Relaxed structures: BaAg2O2

In BaAg2O2, every O atom was replaced by S or Se. Each began in the structure of BaAg2O2, and the atoms and the lattice relaxed within its symmetry.

BaAg2O2 (P-3m1), unstable to distortion according to a learned potential, relaxed in PBE (VASP):
{"group": "P-3m1", "cell": {"a": 4.0, "c": 6.521}, "sites": [["Ag", "2d", "1/3", "2/3", 0.6185], ["Ba", "1a", 0, 0, 0], ["O", "2d", "1/3", "2/3", 0.2287]]}

BaAg2S2 (P-3m1), relaxed in PBE (VASP):
{"group": "P-3m1", "cell": {"a": 4.417, "c": 7.272}, "sites": [["Ag", "2d", "1/3", "2/3", 0.626], ["Ba", "1a", 0, 0, 0], ["S", "2d", "1/3", "2/3", 0.2574]]}

BaAg2Se2 (P-3m1), relaxed in PBE (VASP):
{"group": "P-3m1", "cell": {"a": 4.584, "c": 7.508}, "sites": [["Ag", "2d", "1/3", "2/3", 0.6294], ["Ba", "1a", 0, 0, 0], ["Se", "2d", "1/3", "2/3", 0.2586]]}
